Relaxed structures: AgCuPdSn

In AgCuPdSn, every Cu atom was replaced by Co, Ni or Au. Each began in the structure of AgCuPdSn, and the atoms and the lattice relaxed within its symmetry.

AgCuPdSn (Pm), relaxed in PBEsol (VASP):
{"group": "Pm", "cell": {"a": 4.999, "b": 4.486, "c": 5.67, "beta": 90.26}, "sites": [["Ag", "1a", 0.1642, 0, 0.2653], ["Ag", "1b", 0.8323, 0.5, 0.2459], ["Cu", "1a", 0.1484, 0, 0.7555], ["Cu", "1a", 0.6767, 0, 0.4933], ["Pd", "1b", 0.3333, 0.5, 0.0015], ["Pd", "1b", 0.8435, 0.5, 0.7398], ["Sn", "1a", 0.6575, 0, 0.9745], ["Sn", "1b", 0.344, 0.5, 0.5243]]}

AgCuPdSn (Pm), relaxed in vdW-DF-cx (SIESTA):
{"group": "Pm", "cell": {"a": 5.034, "b": 4.541, "c": 5.707, "beta": 90.47}, "sites": [["Ag", "1a", 0.164, 0, 0.2628], ["Ag", "1b", 0.8329, 0.5, 0.2461], ["Cu", "1a", 0.1447, 0, 0.7553], ["Cu", "1a", 0.6846, 0, 0.4931], ["Pd", "1b", 0.3293, 0.5, 0.0023], ["Pd", "1b", 0.8449, 0.5, 0.7408], ["Sn", "1a", 0.6538, 0, 0.9747], ["Sn", "1b", 0.3458, 0.5, 0.5248]]}

AgCoPdSn (Pm), spin-polarized, relaxed in vdW-DF-cx (SIESTA):
{"group": "Pm", "cell": {"a": 4.877, "b": 4.56, "c": 5.696, "beta": 90.77}, "sites": [["Ag", "1a", 0.1624, 0, 0.2525], ["Ag", "1b", 0.8283, 0.5, 0.2549], ["Co", "1a", 0.1555, 0, 0.7311], ["Co", "1a", 0.669, 0, 0.5094], ["Pd", "1b", 0.3286, 0.5, 0.0068], ["Pd", "1b", 0.8487, 0.5, 0.7452], ["Sn", "1a", 0.662, 0, 0.972], ["Sn", "1b", 0.3455, 0.5, 0.5281]]}

AgNiPdSn (started in Amm2), relaxed in vdW-DF-cx (SIESTA):
{"group": "Pm", "cell": {"a": 5.495, "b": 4.384, "c": 5.498, "beta": 106.97}, "sites": [["Ag", "1a", 0.643, 0, 0.107], ["Ag", "1b", 0.8672, 0.5, 0.883], ["Ni", "1a", 0.1503, 0, 0.1733], ["Ni", "1a", 0.5766, 0, 0.5997], ["Pd", "1b", 0.3656, 0.5, 0.8414], ["Pd", "1b", 0.9085, 0.5, 0.3846], ["Sn", "1a", 0.0868, 0, 0.6633], ["Sn", "1b", 0.402, 0.5, 0.3478]]}

AgAuPdSn (Pm), relaxed in vdW-DF-cx (SIESTA):
{"group": "Pm", "cell": {"a": 5.245, "b": 4.683, "c": 5.815, "beta": 90.02}, "sites": [["Ag", "1a", 0.1658, 0, 0.2588], ["Ag", "1b", 0.8552, 0.5, 0.2342], ["Au", "1a", 0.1439, 0, 0.7663], ["Au", "1a", 0.6782, 0, 0.4796], ["Pd", "1b", 0.3455, 0.5, 0.0105], ["Pd", "1b", 0.827, 0.5, 0.746], ["Sn", "1a", 0.6456, 0, 0.9807], ["Sn", "1b", 0.3387, 0.5, 0.5239]]}

AgAuPdSn (Pm), held on the lattice of AgCuPdSn, relaxed in PBEsol (VASP):
{"group": "Pm", "cell": {"a": 4.999, "b": 4.486, "c": 5.67, "beta": 90.26}, "sites": [["Ag", "1a", 0.1632, 0, 0.2529], ["Ag", "1b", 0.848, 0.5, 0.2415], ["Au", "1a", 0.1547, 0, 0.7578], ["Au", "1a", 0.6682, 0, 0.4852], ["Pd", "1b", 0.346, 0.5, 0.01], ["Pd", "1b", 0.8294, 0.5, 0.7495], ["Sn", "1a", 0.6571, 0, 0.9858], ["Sn", "1b", 0.3333, 0.5, 0.5172]]}

AgAuPdSn (Pm), held on the lattice of AgCuPdSn, relaxed in vdW-DF-cx (SIESTA):
{"group": "Pm", "cell": {"a": 5.035, "b": 4.541, "c": 5.707, "beta": 90.46}, "sites": [["Ag", "1a", 0.1641, 0, 0.2523], ["Ag", "1b", 0.849, 0.5, 0.24], ["Au", "1a", 0.1518, 0, 0.7594], ["Au", "1a", 0.6737, 0, 0.4853], ["Pd", "1b", 0.3431, 0.5, 0.0096], ["Pd", "1b", 0.8292, 0.5, 0.7498], ["Sn", "1a", 0.6542, 0, 0.9859], ["Sn", "1b", 0.3348, 0.5, 0.5177]]}
